Relaxed structures: ZrS3

In ZrS3, one Zr atom in 8 was replaced by Co, Ni or Zn. All runs used one cell of 32 atoms, in which the atoms and the lattice relaxed.

ZrS3 (P21/m), relaxed in optPBE-vdW (VASP):
{"group": "P2_1/m", "cell": {"a": 5.208, "b": 3.659, "c": 9.177, "beta": 97.09}, "sites": [["S", "2e", 0.0239, 0.75, 0.825], ["S", "2e", 0.262, 0.25, 0.5538], ["S", "2e", 0.377, 0.25, 0.1717], ["Zr", "2e", 0.2169, 0.75, 0.3472]]}

Co substituting for Zr in ZrS3 (P21/m), 1 in 8, spin-polarized, relaxed in r2SCAN+rVV10 (our DFT code):
32
Lattice="-5.1024 7.283 -0.0141 -5.1024 -7.283 -0.0141 3.9432 0 8.977" pbc="T T T"
S -3.382 -2.391 1.228
S -8.484 0.571 1.214
S -5.43 0.85 1.472
S -3.359 0.976 1.509
S -3.359 4.486 1.509
S -5.43 4.612 1.472
S -5.192 -3.03 1.826
S -0.09 1.209 1.84
Zr -4.488 2.731 3.046
Zr -4.369 -0.903 3.06
Zr -4.369 6.365 3.06
Co -4.75 -4.552 3.504
S -1.954 -4.552 3.911
S -6.947 -0.921 3.966
S -1.845 -0.9 3.981
S -1.878 2.731 4.034
S -4.405 0.931 4.927
S -4.405 4.531 4.927
S -4.426 -2.779 4.964
S 0.676 0.958 4.978
Zr -1.869 -2.766 5.812
Zr -6.971 0.945 5.798
Zr -1.869 0.898 5.889
Zr -1.869 4.564 5.889
S -2.87 -4.552 7.442
S -0.803 -4.552 7.376
S -2.892 -0.959 7.427
S -5.926 -0.884 7.374
S -0.824 -0.936 7.388
S 2.21 -0.862 7.442
S -0.824 2.731 7.429
S -2.893 2.731 7.471

Co substituting for Zr in ZrS3 (P21/m), 1 in 8, spin-polarized, relaxed in rVV10 (our DFT code):
32
Lattice="-5.0874 7.3857 -0.0289 -5.0874 -7.3857 -0.0289 3.9574 0 9.0813" pbc="T T T"
S -8.413 0.495 1.134
S -3.326 -2.342 1.163
S -5.403 0.879 1.434
S -5.403 4.66 1.434
S -3.29 1.018 1.497
S -3.29 4.521 1.497
S -5.071 -6.112 1.896
S -5.071 -3.12 1.896
Zr -4.332 -0.899 3.028
Zr -4.463 2.77 3.019
Zr -4.332 6.438 3.028
Co -4.596 -4.616 3.654
S -2.069 -4.616 3.943
S -6.921 -0.936 3.993
S -1.834 -0.911 4.022
S -1.785 2.77 4.091
S -4.407 0.969 4.932
S -4.407 4.57 4.932
S -4.423 -2.785 5.02
S 0.664 0.939 5.049
Zr -1.881 -6.437 5.885
Zr -1.881 -2.795 5.885
Zr -1.881 0.916 5.958
Zr -1.881 4.623 5.958
S -0.798 -4.616 7.438
S -5.9 -0.903 7.429
S -2.892 -4.616 7.537
S -2.909 -0.975 7.517
S -0.813 -0.943 7.458
S 2.178 -0.872 7.546
S -0.818 2.77 7.513
S -2.915 2.77 7.561

Co substituting for Zr in ZrS3 (P21/m), 1 in 8, spin-polarized, relaxed in optPBE-vdW (VASP):
32
Lattice="-5.1052 7.3592 -0.0252 -5.1052 -7.3592 -0.0252 3.9643 0 9.1999" pbc="T T T"
S -3.359 -2.332 1.235
S -8.464 0.493 1.21
S -5.414 0.875 1.506
S -5.414 4.644 1.506
S -3.313 1.017 1.575
S -3.313 4.503 1.575
S -5.094 -6.097 1.974
S -5.094 -3.102 1.974
Zr -4.349 -0.894 3.105
Zr -4.484 2.76 3.097
Zr -4.349 6.413 3.105
Co -4.615 -4.599 3.725
S -2.075 -4.599 4.004
S -6.946 -0.932 4.057
S -1.841 -0.908 4.082
S -1.784 2.76 4.153
S -4.422 0.966 5.001
S -4.422 4.554 5.001
S -4.439 -2.772 5.085
S 0.666 0.932 5.11
Zr -1.889 -6.414 5.934
Zr -1.889 -2.785 5.934
Zr -1.882 0.912 6.01
Zr -1.882 4.608 6.01
S -0.816 -4.599 7.491
S -5.938 -0.896 7.498
S -0.833 -0.943 7.524
S -2.901 -4.599 7.577
S -2.921 -0.97 7.554
S 2.184 -0.869 7.579
S -2.92 2.76 7.602
S -0.831 2.76 7.574

Ni substituting for Zr in ZrS3 (P21/m), 1 in 8, relaxed in r2SCAN+rVV10 (our DFT code):
32
Lattice="-5.1187 7.2549 -0.0018 -5.1187 -7.2549 -0.0018 3.9524 0 9.0044" pbc="T T T"
S -5.425 -2.52 1.364
S -0.306 0.706 1.365
S -3.4 0.835 1.494
S -5.47 0.938 1.518
S -5.47 4.504 1.518
S -3.4 4.606 1.494
S -3.535 -6.076 1.846
S -3.535 -2.992 1.846
Zr -4.461 -0.915 3.108
Zr 0.658 -0.899 3.11
Zr -4.355 2.721 3.057
Ni -3.953 -4.534 3.438
S -1.857 2.721 3.938
S -7.014 -0.901 4.006
S -1.895 -0.913 4.008
S -1.84 -4.534 4.064
S -4.418 -2.807 4.95
S -4.467 0.932 4.954
S 0.701 0.993 4.952
S -4.467 4.51 4.954
Zr -1.884 0.956 5.823
Zr -1.884 4.485 5.823
Zr -1.895 -2.694 5.924
Zr -7.014 0.88 5.922
S -5.914 -0.968 7.367
S -0.795 -0.846 7.368
S -2.928 2.721 7.438
S -0.861 2.721 7.429
S -2.909 -4.534 7.49
S -0.839 -4.534 7.46
S 2.255 -0.958 7.496
S -2.864 -0.856 7.494

Ni substituting for Zr in ZrS3 (P21/m), 1 in 8, relaxed in rVV10 (our DFT code):
32
Lattice="-5.1064 7.3702 -0.0509 -5.1064 -7.3702 -0.0509 4.0293 0 9.1296" pbc="T T T"
S -5.388 -2.415 1.239
S -0.282 0.572 1.29
S -3.319 0.859 1.437
S -3.319 4.669 1.437
S -5.423 0.993 1.481
S -5.423 4.535 1.481
S -3.558 -6.149 1.851
S -3.558 -3.064 1.851
Zr -4.261 2.764 3.013
Zr -4.405 -0.903 3.065
Zr 0.701 -0.94 3.116
Ni -4.023 -4.606 3.502
S -1.672 2.764 3.941
S -6.95 -0.908 3.99
S -1.843 -0.934 4.041
S -1.829 -4.606 4.101
S -4.388 0.973 4.938
S -4.388 4.555 4.938
S -4.363 -2.796 4.989
S 0.743 0.954 5.039
Zr -1.817 0.962 5.883
Zr -1.817 4.565 5.883
Zr -1.845 -6.47 5.982
Zr -1.845 -2.743 5.982
S -5.828 -0.982 7.368
S -0.721 -0.86 7.418
S -0.789 -4.606 7.546
S -2.897 2.764 7.481
S -0.8 2.764 7.51
S -2.887 -4.606 7.557
S 2.288 -0.97 7.626
S -2.819 -0.872 7.575

Ni substituting for Zr in ZrS3 (P21/m), 1 in 8, relaxed in optPBE-vdW (VASP):
32
Lattice="-5.1908 7.3002 -0.034 -5.1908 -7.3002 -0.034 4.0647 0 9.1884" pbc="T T T"
S -5.447 -2.533 1.377
S -0.256 0.707 1.411
S -3.404 0.846 1.536
S -5.495 0.946 1.542
S -5.495 4.529 1.542
S -3.404 4.629 1.536
S -3.531 -6.136 1.86
S -3.531 -2.989 1.86
Zr -4.385 2.738 3.113
Zr -4.486 -0.921 3.153
Zr 0.705 -0.904 3.186
Ni -3.955 -4.563 3.472
S -7.082 -0.908 4.037
S -1.875 2.738 4.011
S -1.816 -4.563 4.137
S -1.891 -0.917 4.071
S -4.456 -2.818 5.005
S -4.507 0.931 5.015
S 0.735 0.993 5.039
S -4.507 4.544 5.015
Zr -1.895 0.963 5.9
Zr -1.895 4.512 5.9
Zr -1.906 -6.416 6.001
Zr -1.906 -2.709 6.001
S -5.994 -0.973 7.434
S -0.804 -0.853 7.468
S -2.956 2.738 7.532
S -0.865 2.738 7.52
S -2.938 -4.563 7.575
S -0.846 -4.563 7.554
S 2.295 -0.965 7.614
S -2.896 -0.86 7.58

Zn substituting for Zr in ZrS3 (P21/m), 1 in 8, relaxed in r2SCAN+rVV10 (our DFT code):
32
Lattice="-5.1896 7.2795 -0.1074 -5.1395 -7.2415 0.1137 3.9674 -0.1766 9.219" pbc="T T T"
S -3.517 -2.044 1.287
S -5.478 -2.196 1.358
S -8.511 0.328 1.352
S -3.444 0.63 1.495
S -5.45 0.791 1.554
S -3.46 4.225 1.613
S -5.51 4.424 1.582
S -5.089 -5.992 1.937
Zr -4.46 6.314 3.081
Zr -4.532 2.696 3.338
Zr -4.499 -1.007 3.401
Zn -4.463 -4.796 3.825
S -1.903 -1.001 4.11
S -2.002 2.603 4.1
S -1.906 -4.689 4.17
S -7.075 -1.011 4.167
S -4.499 -2.863 5.115
S -4.512 0.846 5.138
S -4.531 4.507 5.061
S 0.677 0.678 5.216
Zr -1.952 4.424 5.939
Zr -1.912 -2.828 5.999
Zr -7.089 0.824 6.026
Zr -1.932 0.812 5.992
S -2.975 -1.021 7.544
S -0.908 -0.98 7.547
S -0.89 2.647 7.528
S -0.852 -4.584 7.63
S -6.006 -0.987 7.574
S 2.255 -1.021 7.629
S -2.96 2.631 7.584
S -2.922 -4.599 7.659

Zn substituting for Zr in ZrS3 (P21/m), 1 in 8, relaxed in rVV10 (our DFT code):
32
Lattice="-5.2331 7.3492 -0.1151 -5.186 -7.314 0.07 4.0479 -0.1538 9.2564" pbc="T T T"
S -5.496 -2.236 1.323
S -3.505 -2.125 1.263
S -8.557 0.337 1.268
S -3.45 0.725 1.471
S -5.492 0.817 1.5
S -5.53 4.471 1.539
S -3.452 4.283 1.563
S -5.116 -6.039 1.86
Zr -4.471 6.384 3.065
Zr -4.538 2.721 3.304
Zr -4.503 -1.003 3.363
Zn -4.483 -4.815 3.769
S -7.112 -1.007 4.136
S -1.889 -0.994 4.099
S -1.997 2.651 4.11
S -1.889 -4.717 4.159
S -4.513 -2.868 5.101
S -4.529 0.858 5.129
S -4.543 4.553 5.055
S 0.707 0.697 5.225
Zr -1.905 -2.846 6.009
Zr -1.931 0.833 6.01
Zr -1.952 4.48 5.973
Zr -1.898 -6.507 6.137
S -6.042 -0.989 7.589
S -2.987 -1.027 7.573
S -0.888 -0.975 7.569
S -2.977 2.663 7.631
S -0.876 2.68 7.569
S -2.939 -4.638 7.681
S -0.839 -4.622 7.657
S 2.278 -1.018 7.686

Zn substituting for Zr in ZrS3 (P21/m), 1 in 8, relaxed in optPBE-vdW (VASP):
32
Lattice="-5.2516 7.3341 -0.1208 -5.2041 -7.2986 0.0899 4.0493 -0.1677 9.3904" pbc="T T T"
S -3.535 -2.082 1.327
S -5.518 -2.181 1.377
S -8.61 0.306 1.352
S -3.474 0.706 1.56
S -5.504 0.808 1.59
S -5.547 4.444 1.627
S -3.476 4.255 1.659
S -5.143 -6.055 1.951
Zr -4.491 6.357 3.139
Zr -4.526 -1.004 3.447
Zr -4.561 2.716 3.404
Zn -4.503 -4.824 3.855
S -1.896 -4.718 4.244
S -7.141 -1.015 4.215
S -1.905 -1.003 4.176
S -2.015 2.631 4.183
S -4.565 4.543 5.135
S -4.536 -2.869 5.177
S -4.55 0.847 5.209
S 0.705 0.681 5.296
Zr -1.962 4.463 6.027
Zr -1.918 -2.847 6.079
Zr -7.162 0.831 6.089
Zr -1.941 0.821 6.075
S -2.999 -1.028 7.636
S -0.909 -0.984 7.647
S -0.889 2.67 7.624
S -2.95 -4.633 7.745
S -0.858 -4.618 7.727
S -6.077 -0.991 7.66
S 2.288 -1.022 7.739
S -2.981 2.653 7.684
